Orthorhombic Ag3SCl from first principles

The starting structure is a calculated one from the Alexandria database (agm002183107).

Structure relaxed by r2SCAN in our DFT code. Relaxed separately: PBEsol (our DFT code), the machine-learned potential PET-OMat-S and vdW-DF3-opt1 (Quantum ESPRESSO).

Computing times, on virtual CPUs of a shared AMD EPYC server
Method | k-points | One run
r2SCAN (our DFT code) | 5×5×5 | 88 s on 1 CPU
r2SCAN (GPAW) | 5×5×5 | not given
PBEsol (our DFT code) | 5×5×5 | 58 s on 1 CPU
vdW-DF3-opt1 (Quantum ESPRESSO) | 5×5×5 | not given
rSCAN (VASP) | 5×5×5 | not given
HSE06 (our DFT code) | 5×5×5 | 57 s on 6 CPUs
LC-ωPBE (our DFT code) | 2×2×2 | 48 s on 1 CPU
PET-OMat-S | n/a | under 1 s on 1 CPU
One run is the wall time to compute the 10-atom cell from scratch, at fixed geometry with those k-points, plus any analysis of its bands, orbitals and charges, which differs between methods. Semilocal runs correct the energies, forces and stresses of LC-ωPBE (our DFT code) for a coarse k-mesh, and a single run's time leaves them out.

The formation energy's elemental references include the S8 molecule. vdW-DF3-opt1 is a nonlocal van der Waals functional of the third generation, whose exchange and kernel were fitted together to molecular dimers.

The crystal is orthorhombic (Fmm2). Its primitive cell in fractional coordinates:
a, b, c = 6.883, 6.643, 6.598 Å; α, β, γ = 62.64°, 59°, 58.36°
S 0.7188 0.2591 0.2812
S 0.2591 0.7188 0.7409
Cl 0.4915 0.9796 0.0204
Cl 0.9796 0.4915 0.5085
Ag 0.0034 0.0034 0.9966
Ag 0.3177 0.3177 0.6823
Ag 0.0433 0.0433 0.4567
Ag 0.5433 0.5433 0.9567
Ag 0.9265 0.5604 0.0735
Ag 0.5604 0.9265 0.4396

At 0 K, PBEsol finds a vibration that is very soft or unstable.

Property | r2SCAN | PBEsol | PET-OMat-S | vdW-DF3-opt1
Formation energy (eV/atom) | −0.327 | −0.185 | −0.259 | −0.253